Crystal record: Gd3Ni7BP (P63/mmc)

The starting structure is that of Lu3Ni7B2 (P63/mmc), with Lu replaced by Gd, and the B on one of its sites replaced by P.

Method
VASP relaxed the atoms and the lattice in PBE+U, with PBE PAW potentials (B, P, Ni_pv, Gd), a 520 eV cutoff, Gaussian smearing of 0.1 eV, U = 6 eV on Gd f and 6×6×2 k-points along the computed cell's own vectors. The spins are collinear and spin–orbit coupling is left out, so no moment has an orbital part. An atom's moment is the part within a sphere round it, so the atoms' moments needn't add up to the cell's. In a test, a search of spin orders like the one below ended with antiparallel spins for three in four known antiferromagnets, and with parallel ones for seven in eight ferromagnets.

Computing times, on virtual CPUs of a shared server
Method | k-points | Work | Runs | Total CPU time
PBE+U (VASP) | 6×6×2 | 1 cell of 24 atoms, relaxed | 4 | 44 h
A total includes any relaxation, mostly from another method's geometry, and further runs for band edges, spin states, other properties or references, whose cells and meshes can differ.

The PBE+U formation energy is against the pure elements, each relaxed by the same method, and has no fitted corrections. In a test on known compounds, such values lay typically 0.05 eV per atom from measured enthalpies, and over 0.18 in one case of ten. It doesn't show whether the crystal is stable against other compounds.

Structure
The crystal is hexagonal (P63/mmc). Its 24-atom cell in JSON:
{"lattice_angstrom": [[5.1756, 0.0, 0.0], [-2.5878, 4.4822, 0.0], [0.0, 0.0, 14.7732]], "species": ["B", "B", "P", "P", "Ni", "Ni", "Ni", "Ni", "Ni", "Ni", "Ni", "Ni", "Ni", "Ni", "Ni", "Ni", "Ni", "Ni", "Gd", "Gd", "Gd", "Gd", "Gd", "Gd"], "fractional": [[0.6667, 0.3333, 0.75], [0.3333, 0.6667, 0.25], [0.0, 0.0, 0.75], [0.0, 0.0, 0.25], [0.0, 0.0, 0.5], [0.0, 0.0, 0.0], [0.3438, 0.1719, 0.6435], [0.6562, 0.8281, 0.1435], [0.8281, 0.1719, 0.6435], [0.8281, 0.6562, 0.6435], [0.1719, 0.3438, 0.1435], [0.1719, 0.8281, 0.1435], [0.6562, 0.8281, 0.3565], [0.1719, 0.3438, 0.3565], [0.1719, 0.8281, 0.3565], [0.8281, 0.1719, 0.8565], [0.8281, 0.6562, 0.8565], [0.3438, 0.1719, 0.8565], [0.6667, 0.3333, 0.0346], [0.3333, 0.6667, 0.5346], [0.3333, 0.6667, 0.9654], [0.6667, 0.3333, 0.4654], [0.6667, 0.3333, 0.25], [0.3333, 0.6667, 0.75]]}

Spin moments in μB, in the same order of atoms:
PBE+U: 0.00 0.00 −0.01 −0.01 −0.06 −0.06 −0.04 −0.04 −0.04 −0.04 −0.04 −0.04 −0.04 −0.04 −0.04 −0.04 −0.04 −0.04 6.94 6.94 6.94 6.94 6.92 6.92

Results
Property | Method and value
Net spin moment of the 24-atom cell | PBE+U gives 43.12 μB
Formation energy | PBE+U gives −0.486 eV/atom
Volume | PBE+U gives 14.28 Å³ per atom

In PBE+U the state given has parallel spins, and no gap or one of under 0.1 eV. Its spins started with sizes of 1.5 μB on Ni and 7 μB on Gd. The crystal was first relaxed from a start with the spin of Gd opposed to those of the 3d metals, and two other patterns of signs were then tried at that geometry. The first state is the one given. The nearest other had antiparallel spins that cancel, and lay 10 meV per atom of Gd above it. So small a difference leaves the true order open. The relaxation kept the symmetry of the atoms and their starting spins. Any distortions of under 0.02 Å were then averaged out.